Relaxed structures: In2Ga3Al3As8

Biaxial strain was applied to In2Ga3Al3As8 in the (10-10) plane. Positive strain is tensile. The atoms and the rest of the lattice relaxed, so that the only stress is the imposed one.

In2Ga3Al3As8 (P3m1), relaxed in PBEsol (GPAW):
{"group": "P3m1", "cell": {"a": 4.078, "c": 26.886}, "sites": [["Al", "1a", 0, 0, 0.1247], ["Al", "1c", "2/3", "1/3", 0.0032], ["Al", "1c", "2/3", "1/3", 0.5028], ["As", "1a", 0, 0, 0.2167], ["As", "1a", 0, 0, 0.4737], ["As", "1a", 0, 0, 0.7172], ["As", "1a", 0, 0, 0.974], ["As", "1c", "2/3", "1/3", 0.0952], ["As", "1c", "2/3", "1/3", 0.3383], ["As", "1c", "2/3", "1/3", 0.5948], ["As", "1c", "2/3", "1/3", 0.8385], ["Ga", "1a", 0, 0, 0.6251], ["Ga", "1c", "2/3", "1/3", 0.2468], ["Ga", "1c", "2/3", "1/3", 0.7469], ["In", "1a", 0, 0, 0.376], ["In", "1a", 0, 0, 0.8762]]}

In2Ga3Al3As8 (P3m1), -0.8% biaxial strain in the (10-10) plane, relaxed in HSE06 (VASP):
{"group": "Cm", "cell": {"a": 7.097, "b": 4.045, "c": 26.68, "beta": 90.0}, "sites": [["Al", "2a", 0.0004, 0, 0.1247], ["Al", "2a", 0.1661, 0.5, 0.0033], ["Al", "2a", 0.1661, 0.5, 0.503], ["As", "2a", 0.1682, 0.5, 0.5951], ["As", "2a", 0.1684, 0.5, 0.0954], ["As", "2a", 0.1687, 0.5, 0.338], ["As", "2a", 0.1687, 0.5, 0.8382], ["As", "2a", 0.4981, 0.5, 0.9743], ["As", "2a", 0.4981, 0.5, 0.4741], ["As", "2a", 0.4984, 0.5, 0.2168], ["As", "2a", 0.4986, 0.5, 0.7172], ["Ga", "2a", 0.0004, 0, 0.625], ["Ga", "2a", 0.1663, 0.5, 0.2465], ["Ga", "2a", 0.1664, 0.5, 0.7466], ["In", "2a", 0.0002, 0, 0.3758], ["In", "2a", 0.0002, 0, 0.876]]}

In2Ga3Al3As8 (P3m1), -0.8% biaxial strain in the (10-10) plane, relaxed in PBEsol (GPAW):
{"group": "Cm", "cell": {"a": 7.102, "b": 4.045, "c": 26.67, "beta": 90.0}, "sites": [["Al", "2a", 0.0006, 0, 0.1246], ["Al", "2a", 0.1659, 0.5, 0.5027], ["Al", "2a", 0.1659, 0.5, 0.0031], ["As", "2a", 0.1685, 0.5, 0.5949], ["As", "2a", 0.1687, 0.5, 0.0953], ["As", "2a", 0.169, 0.5, 0.3384], ["As", "2a", 0.1691, 0.5, 0.8386], ["As", "2a", 0.4978, 0.5, 0.4739], ["As", "2a", 0.4978, 0.5, 0.9742], ["As", "2a", 0.4981, 0.5, 0.2168], ["As", "2a", 0.4981, 0.5, 0.7173], ["Ga", "2a", 0.0005, 0, 0.6249], ["Ga", "2a", 0.1661, 0.5, 0.2466], ["Ga", "2a", 0.1661, 0.5, 0.7468], ["In", "2a", 0.0004, 0, 0.3759], ["In", "2a", 0.0005, 0, 0.8762]]}

In2Ga3Al3As8 (P3m1), -0.8% biaxial strain in the (10-10) plane, relaxed in r2SCAN (VASP):
{"group": "Cm", "cell": {"a": 7.093, "b": 4.042, "c": 26.692, "beta": 90.0}, "sites": [["Al", "2a", 0.0003, 0, 0.1247], ["Al", "2a", 0.166, 0.5, 0.0033], ["Al", "2a", 0.1661, 0.5, 0.5031], ["As", "2a", 0.1682, 0.5, 0.5952], ["As", "2a", 0.1683, 0.5, 0.0954], ["As", "2a", 0.1687, 0.5, 0.3378], ["As", "2a", 0.1687, 0.5, 0.8379], ["As", "2a", 0.498, 0.5, 0.9744], ["As", "2a", 0.4981, 0.5, 0.4743], ["As", "2a", 0.4985, 0.5, 0.2168], ["As", "2a", 0.4987, 0.5, 0.7171], ["Ga", "2a", 0.0003, 0, 0.6251], ["Ga", "2a", 0.1664, 0.5, 0.2466], ["Ga", "2a", 0.1666, 0.5, 0.7465], ["In", "2a", 0.0001, 0, 0.3759], ["In", "2a", 0.0001, 0, 0.876]]}

In2Ga3Al3As8 (P3m1), -1.6% biaxial strain in the (10-10) plane, relaxed in HSE06 (VASP):
{"group": "Cm", "cell": {"a": 7.132, "b": 4.012, "c": 26.465, "beta": 90.01}, "sites": [["Al", "2a", 0.001, 0, 0.1245], ["Al", "2a", 0.1654, 0.5, 0.0032], ["Al", "2a", 0.1655, 0.5, 0.5028], ["As", "2a", 0.1699, 0.5, 0.5952], ["As", "2a", 0.1703, 0.5, 0.0955], ["As", "2a", 0.1708, 0.5, 0.3381], ["As", "2a", 0.171, 0.5, 0.8383], ["As", "2a", 0.4961, 0.5, 0.9745], ["As", "2a", 0.4961, 0.5, 0.4743], ["As", "2a", 0.4967, 0.5, 0.2169], ["As", "2a", 0.4969, 0.5, 0.7173], ["Ga", "2a", 0.0009, 0, 0.6249], ["Ga", "2a", 0.1658, 0.5, 0.2463], ["Ga", "2a", 0.166, 0.5, 0.7465], ["In", "2a", 0.0005, 0, 0.3757], ["In", "2a", 0.0006, 0, 0.876]]}

In2Ga3Al3As8 (P3m1), -1.6% biaxial strain in the (10-10) plane, relaxed in PBEsol (GPAW):
{"group": "Cm", "cell": {"a": 7.143, "b": 4.013, "c": 26.455, "beta": 90.01}, "sites": [["Al", "2a", 0.0013, 0, 0.1244], ["Al", "2a", 0.1649, 0.5, 0.5025], ["Al", "2a", 0.165, 0.5, 0.0029], ["As", "2a", 0.1705, 0.5, 0.595], ["As", "2a", 0.1709, 0.5, 0.0955], ["As", "2a", 0.1716, 0.5, 0.3385], ["As", "2a", 0.1719, 0.5, 0.8387], ["As", "2a", 0.4952, 0.5, 0.4741], ["As", "2a", 0.4953, 0.5, 0.9744], ["As", "2a", 0.4961, 0.5, 0.2169], ["As", "2a", 0.4961, 0.5, 0.7174], ["Ga", "2a", 0.0012, 0, 0.6248], ["Ga", "2a", 0.1655, 0.5, 0.7466], ["Ga", "2a", 0.1655, 0.5, 0.2464], ["In", "2a", 0.0011, 0, 0.3758], ["In", "2a", 0.0013, 0, 0.8761]]}

In2Ga3Al3As8 (P3m1), -1.6% biaxial strain in the (10-10) plane, relaxed in r2SCAN (VASP):
{"group": "Cm", "cell": {"a": 7.13, "b": 4.009, "c": 26.476, "beta": 90.01}, "sites": [["Al", "2a", 0.0009, 0, 0.1246], ["Al", "2a", 0.1651, 0.5, 0.0032], ["Al", "2a", 0.1654, 0.5, 0.5029], ["As", "2a", 0.1698, 0.5, 0.5953], ["As", "2a", 0.1703, 0.5, 0.0955], ["As", "2a", 0.1709, 0.5, 0.3379], ["As", "2a", 0.1711, 0.5, 0.838], ["As", "2a", 0.4957, 0.5, 0.9745], ["As", "2a", 0.496, 0.5, 0.4744], ["As", "2a", 0.4969, 0.5, 0.2168], ["As", "2a", 0.4972, 0.5, 0.7172], ["Ga", "2a", 0.0008, 0, 0.625], ["Ga", "2a", 0.166, 0.5, 0.2464], ["Ga", "2a", 0.1663, 0.5, 0.7464], ["In", "2a", 0.0004, 0, 0.3759], ["In", "2a", 0.0006, 0, 0.876]]}

In2Ga3Al3As8 (P3m1), -2.4% biaxial strain in the (10-10) plane, relaxed in HSE06 (VASP):
{"group": "Cm", "cell": {"a": 7.187, "b": 3.98, "c": 26.25, "beta": 90.02}, "sites": [["Al", "2a", 0.0016, 0, 0.1243], ["Al", "2a", 0.1644, 0.5, 0.5026], ["Al", "2a", 0.1645, 0.5, 0.0031], ["As", "2a", 0.1721, 0.5, 0.5953], ["As", "2a", 0.1726, 0.5, 0.0957], ["As", "2a", 0.1735, 0.5, 0.3382], ["As", "2a", 0.1738, 0.5, 0.8385], ["As", "2a", 0.4934, 0.5, 0.4745], ["As", "2a", 0.4936, 0.5, 0.9747], ["As", "2a", 0.4947, 0.5, 0.217], ["As", "2a", 0.4948, 0.5, 0.7174], ["Ga", "2a", 0.0016, 0, 0.6247], ["Ga", "2a", 0.1653, 0.5, 0.2461], ["Ga", "2a", 0.1654, 0.5, 0.7463], ["In", "2a", 0.001, 0, 0.3756], ["In", "2a", 0.0012, 0, 0.8759]]}

In2Ga3Al3As8 (P3m1), -2.4% biaxial strain in the (10-10) plane, relaxed in PBEsol (GPAW):
{"group": "Cm", "cell": {"a": 7.186, "b": 3.98, "c": 26.24, "beta": 90.02}, "sites": [["Al", "2a", 0.0022, 0, 0.1242], ["Al", "2a", 0.1635, 0.5, 0.5023], ["Al", "2a", 0.1636, 0.5, 0.0028], ["As", "2a", 0.1726, 0.5, 0.5951], ["As", "2a", 0.1734, 0.5, 0.0956], ["As", "2a", 0.1746, 0.5, 0.3386], ["As", "2a", 0.175, 0.5, 0.8389], ["As", "2a", 0.4923, 0.5, 0.4743], ["As", "2a", 0.4924, 0.5, 0.9746], ["As", "2a", 0.4939, 0.5, 0.217], ["As", "2a", 0.4939, 0.5, 0.7175], ["Ga", "2a", 0.0019, 0, 0.6246], ["Ga", "2a", 0.1647, 0.5, 0.2462], ["Ga", "2a", 0.1647, 0.5, 0.7464], ["In", "2a", 0.0021, 0, 0.3758], ["In", "2a", 0.0025, 0, 0.8761]]}

In2Ga3Al3As8 (P3m1), -2.4% biaxial strain in the (10-10) plane, relaxed in r2SCAN (VASP):
{"group": "Cm", "cell": {"a": 7.169, "b": 3.977, "c": 26.261, "beta": 90.02}, "sites": [["Al", "2a", 0.0012, 0, 0.1244], ["Al", "2a", 0.1642, 0.5, 0.0031], ["Al", "2a", 0.1644, 0.5, 0.5027], ["As", "2a", 0.172, 0.5, 0.0956], ["As", "2a", 0.1722, 0.5, 0.5953], ["As", "2a", 0.1733, 0.5, 0.338], ["As", "2a", 0.1736, 0.5, 0.8381], ["As", "2a", 0.4934, 0.5, 0.9747], ["As", "2a", 0.4935, 0.5, 0.4746], ["As", "2a", 0.495, 0.5, 0.217], ["As", "2a", 0.4954, 0.5, 0.7173], ["Ga", "2a", 0.0019, 0, 0.6249], ["Ga", "2a", 0.1654, 0.5, 0.2462], ["Ga", "2a", 0.1659, 0.5, 0.7462], ["In", "2a", 0.0009, 0, 0.3758], ["In", "2a", 0.0012, 0, 0.8759]]}

In2Ga3Al3As8 (P3m1), -2.4% biaxial strain in the (10-10) plane, other dimensions held, relaxed in HSE06 (VASP):
{"group": "Cm", "cell": {"a": 7.063, "b": 3.98, "c": 26.25, "beta": 90.0}, "sites": [["Al", "2a", 0.0011, 0, 0.8755], ["Al", "2a", 0.1652, 0.5, 0.9968], ["Al", "2a", 0.1652, 0.5, 0.4972], ["As", "2a", 0.1698, 0.5, 0.4047], ["As", "2a", 0.1704, 0.5, 0.9045], ["As", "2a", 0.1711, 0.5, 0.662], ["As", "2a", 0.1713, 0.5, 0.1619], ["As", "2a", 0.4958, 0.5, 0.0254], ["As", "2a", 0.4959, 0.5, 0.5256], ["As", "2a", 0.4966, 0.5, 0.7832], ["As", "2a", 0.4968, 0.5, 0.2828], ["Ga", "2a", 0.0007, 0, 0.3751], ["Ga", "2a", 0.1657, 0.5, 0.7538], ["Ga", "2a", 0.1659, 0.5, 0.2537], ["In", "2a", 0.0008, 0, 0.624], ["In", "2a", 0.001, 0, 0.1238]]}

In2Ga3Al3As8 (P3m1), -2.4% biaxial strain in the (10-10) plane, other dimensions held, relaxed in PBEsol (GPAW):
{"group": "Cm", "cell": {"a": 7.063, "b": 3.98, "c": 26.24, "beta": 90.0}, "sites": [["Al", "2a", 0.0014, 0, 0.8757], ["Al", "2a", 0.1646, 0.5, 0.4975], ["Al", "2a", 0.1646, 0.5, 0.997], ["As", "2a", 0.1704, 0.5, 0.405], ["As", "2a", 0.1709, 0.5, 0.9045], ["As", "2a", 0.1719, 0.5, 0.6617], ["As", "2a", 0.1722, 0.5, 0.1614], ["As", "2a", 0.4951, 0.5, 0.5258], ["As", "2a", 0.4951, 0.5, 0.0255], ["As", "2a", 0.496, 0.5, 0.2826], ["As", "2a", 0.496, 0.5, 0.7832], ["Ga", "2a", 0.0012, 0, 0.3752], ["Ga", "2a", 0.1652, 0.5, 0.2535], ["Ga", "2a", 0.1653, 0.5, 0.7537], ["In", "2a", 0.0016, 0, 0.6239], ["In", "2a", 0.0019, 0, 0.1237]]}

In2Ga3Al3As8 (P3m1), -2.4% biaxial strain in the (10-10) plane, other dimensions held, relaxed in r2SCAN (VASP):
{"group": "Cm", "cell": {"a": 7.057, "b": 3.977, "c": 26.261, "beta": 90.0}, "sites": [["Al", "2a", 0.0009, 0, 0.8754], ["Al", "2a", 0.165, 0.5, 0.9968], ["Al", "2a", 0.1654, 0.5, 0.4971], ["As", "2a", 0.1702, 0.5, 0.4047], ["As", "2a", 0.1703, 0.5, 0.9045], ["As", "2a", 0.1711, 0.5, 0.6622], ["As", "2a", 0.1714, 0.5, 0.1622], ["As", "2a", 0.4956, 0.5, 0.0254], ["As", "2a", 0.496, 0.5, 0.5254], ["As", "2a", 0.4963, 0.5, 0.7832], ["As", "2a", 0.4968, 0.5, 0.2828], ["Ga", "2a", 0.0012, 0, 0.375], ["Ga", "2a", 0.1653, 0.5, 0.7537], ["Ga", "2a", 0.1658, 0.5, 0.2537], ["In", "2a", 0.0008, 0, 0.6239], ["In", "2a", 0.0011, 0, 0.1239]]}
